Relaxed structures: NbRu3

In NbRu3, one Ru atom in 24 (site 2 of 2) was replaced by Mn, Co or Ir. All runs used one cell of 32 atoms, in which the atoms and the lattice relaxed.

NbRu3 (I4/mmm), relaxed in HSE06:
{"group": "I4/mmm", "cell": {"a": 3.835, "c": 7.77}, "sites": [["Nb", "2a", 0, 0, 0], ["Ru", "2b", 0, 0, 0.5], ["Ru", "4d", 0, 0.5, 0.25]]}

Mn substituting for Ru (site 2 of 2) in NbRu3 (I4/mmm), 1 in 24, spin-polarized, relaxed in r2SCAN:
{"group": "P-4m2", "cell": {"a": 7.711, "c": 7.845}, "sites": [["Mn", "1d", 0, 0, 0.5], ["Nb", "4j", 0, 0.2548, 0.2446], ["Nb", "4k", 0.2482, 0.5, 0.7501], ["Ru", "1a", 0, 0, 0], ["Ru", "1b", 0.5, 0.5, 0], ["Ru", "1c", 0.5, 0.5, 0.5], ["Ru", "2g", 0, 0.5, 0.5005], ["Ru", "2g", 0, 0.5, 0.9984], ["Ru", "4h", 0.2503, 0.2503, 0], ["Ru", "4i", 0.2506, 0.2506, 0.5], ["Ru", "4j", 0, 0.249, 0.7509], ["Ru", "4k", 0.251, 0.5, 0.2509]]}

Mn substituting for Ru (site 2 of 2) in NbRu3 (I4/mmm), 1 in 24, spin-polarized, relaxed in PBEsol:
{"group": "P-4m2", "cell": {"a": 7.666, "c": 7.78}, "sites": [["Mn", "1d", 0, 0, 0.5], ["Nb", "4j", 0, 0.251, 0.2487], ["Nb", "4k", 0.249, 0.5, 0.7495], ["Ru", "1a", 0, 0, 0], ["Ru", "1b", 0.5, 0.5, 0], ["Ru", "1c", 0.5, 0.5, 0.5], ["Ru", "2g", 0, 0.5, 0.4996], ["Ru", "2g", 0, 0.5, 0.9993], ["Ru", "4h", 0.2503, 0.2503, 0], ["Ru", "4i", 0.2481, 0.2481, 0.5], ["Ru", "4j", 0, 0.2481, 0.749], ["Ru", "4k", 0.2503, 0.5, 0.2505]]}

Co substituting for Ru (site 2 of 2) in NbRu3 (I4/mmm), 1 in 24, relaxed in r2SCAN:
{"group": "P-4m2", "cell": {"a": 7.695, "c": 7.81}, "sites": [["Co", "1d", 0, 0, 0.5], ["Nb", "4j", 0, 0.2432, 0.2546], ["Nb", "4k", 0.2529, 0.5, 0.7487], ["Ru", "1a", 0, 0, 0], ["Ru", "1b", 0.5, 0.5, 0], ["Ru", "1c", 0.5, 0.5, 0.5], ["Ru", "2g", 0, 0.5, 0.4993], ["Ru", "2g", 0, 0.5, 0.9976], ["Ru", "4h", 0.2499, 0.2499, 0], ["Ru", "4i", 0.2469, 0.2469, 0.5], ["Ru", "4j", 0, 0.2515, 0.7482], ["Ru", "4k", 0.2467, 0.5, 0.249]]}

Co substituting for Ru (site 2 of 2) in NbRu3 (I4/mmm), 1 in 24, relaxed in PBEsol:
{"group": "P-4m2", "cell": {"a": 7.657, "c": 7.765}, "sites": [["Co", "1d", 0, 0, 0.5], ["Nb", "4j", 0, 0.2436, 0.2542], ["Nb", "4k", 0.2522, 0.5, 0.749], ["Ru", "1a", 0, 0, 0], ["Ru", "1b", 0.5, 0.5, 0], ["Ru", "1c", 0.5, 0.5, 0.5], ["Ru", "2g", 0, 0.5, 0.4992], ["Ru", "2g", 0, 0.5, 0.9981], ["Ru", "4h", 0.2498, 0.2498, 0], ["Ru", "4i", 0.2472, 0.2472, 0.5], ["Ru", "4j", 0, 0.2514, 0.7482], ["Ru", "4k", 0.2472, 0.5, 0.2491]]}

Ir substituting for Ru (site 2 of 2) in NbRu3 (I4/mmm), 1 in 24, relaxed in r2SCAN:
{"group": "P-4m2", "cell": {"a": 7.716, "c": 7.83}, "sites": [["Ir", "1d", 0, 0, 0.5], ["Nb", "4j", 0, 0.249, 0.2508], ["Nb", "4k", 0.251, 0.5, 0.7492], ["Ru", "1a", 0, 0, 0], ["Ru", "1b", 0.5, 0.5, 0], ["Ru", "1c", 0.5, 0.5, 0.5], ["Ru", "2g", 0, 0.5, 0.5], ["Ru", "2g", 0, 0.5, 0.9983], ["Ru", "4h", 0.2498, 0.2498, 0], ["Ru", "4i", 0.2507, 0.2507, 0.5], ["Ru", "4j", 0, 0.2521, 0.7511], ["Ru", "4k", 0.249, 0.5, 0.2495]]}

Ir substituting for Ru (site 2 of 2) in NbRu3 (I4/mmm), 1 in 24, relaxed in PBEsol:
{"group": "P-4m2", "cell": {"a": 7.678, "c": 7.786}, "sites": [["Ir", "1d", 0, 0, 0.5], ["Nb", "4j", 0, 0.2494, 0.2506], ["Nb", "4k", 0.2507, 0.5, 0.7494], ["Ru", "1a", 0, 0, 0], ["Ru", "1b", 0.5, 0.5, 0], ["Ru", "1c", 0.5, 0.5, 0.5], ["Ru", "2g", 0, 0.5, 0.5001], ["Ru", "2g", 0, 0.5, 0.9984], ["Ru", "4h", 0.2498, 0.2498, 0], ["Ru", "4i", 0.2507, 0.2507, 0.5], ["Ru", "4j", 0, 0.2518, 0.751], ["Ru", "4k", 0.2492, 0.5, 0.2496]]}

Ir substituting for Ru (site 2 of 2) in NbRu3 (I4/mmm), 1 in 24, relaxed in HSE06:
{"group": "P-4m2", "cell": {"a": 7.673, "c": 7.773}, "sites": [["Ir", "1d", 0, 0, 0.5], ["Nb", "4j", 0, 0.2491, 0.2513], ["Nb", "4k", 0.2507, 0.5, 0.7484], ["Ru", "1a", 0, 0, 0], ["Ru", "1b", 0.5, 0.5, 0], ["Ru", "1c", 0.5, 0.5, 0.5], ["Ru", "2g", 0, 0.5, 0.5], ["Ru", "2g", 0, 0.5, 0.9986], ["Ru", "4h", 0.2497, 0.2497, 0], ["Ru", "4i", 0.2511, 0.2511, 0.5], ["Ru", "4j", 0, 0.252, 0.7517], ["Ru", "4k", 0.2491, 0.5, 0.2493]]}
